Crystal record: ZnMnF6 (P312)

This crystal was modelled from CaMnF6 (R-3) by relaxing it anew from a structure of space group P312, then replacing Ca by Zn.

How was it computed?
The geometry is from PBEsol (VASP, 520 eV cutoff) under symmetry constraints. Single-point runs followed with the hybrid HSE06 (VASP). Values from LDA+U (Quantum ESPRESSO; U = 4 eV on Mn 3d and 6.5 eV on Zn 3d with atomic projectors) follow a separate relaxation.

Computing times, on virtual CPUs of a shared AMD EPYC server
Method | k-points | One run
PBEsol (VASP) | 6×6×5 | not given
LDA+U (Quantum ESPRESSO) | 6×6×5 | 94 s on 2 CPUs
OFR2 (VASP) | 6×6×5 | not given
rSCAN (VASP) | 6×6×5 | not given
RS-DDH (VASP) | 3×3×3 | not given
HSE06 (VASP) | 3×3×3 | not given
PBEsol+DMFT (w2dynamics) | 8×10×10 | not given
One run is the wall time to compute the 8-atom cell from scratch, at fixed geometry with those k-points, plus any analysis of its bands, orbitals and charges, which differs between methods. One run of RS-DDH (VASP) leaves out the run for its permittivity. DMFT's k-points and times are for primitive cells, which can have fewer atoms, and one run covers its bands and all the iterations of its loop.

The formation energy's elemental references include antiferromagnetic fcc Mn. The spins were started parallel, and another order may lie lower.

Where are the atoms?
The crystal is trigonal (P312). Its primitive cell in POSCAR format:
ZnMnF6
1.0
4.7938 0 0
-2.3969 4.1515 0
0 0 4.5063
F Zn Mn
6 1 1
Direct
0.0276 0.3558 0.2651
0.6442 0.6719 0.2651
0.3281 0.9724 0.2651
0.6442 0.9724 0.7349
0.3281 0.3558 0.7349
0.0276 0.6719 0.7349
0 0 0
0.3333 0.6667 0.5

What does the calculation predict?
Property | Method and value
Band gap (eV) | PBEsol gives 1.97, HSE06 gives 4.59, LDA+U gives 2.28
Formation energy (eV/atom) | PBEsol gives −2.313
Spin moment per atom (μB) | PBEsol gives 0.37, HSE06 gives 0.38, LDA+U gives 0.38
Volume per atom (Å³) | PBEsol gives 11.21, LDA+U gives 10.62

In PBEsol the valence edge is mainly Mn d and F p; the conduction edge is mainly Mn d and F p. The machine-learned potential MACE-MPA-0 disagrees on the volume per atom, giving 12.10 Å³. The hybrid RS-DDH in the program VASP disagrees on the band gap, giving 5.75 eV. Dynamical mean-field theory (PBEsol+DMFT in w2dynamics; U = 6.8 eV and J = 0.76 eV on Mn d; a static U of 12 eV on F p) describes the paramagnet at 600 K. Such results depend on U and J. The paramagnet is an insulator, but the Monte Carlo doesn't settle the size of its gap. It has unscreened d moments of up to 3.0 μB.

What is known of its stability?
At 0 K, PBEsol finds no imaginary vibration at the zone centre.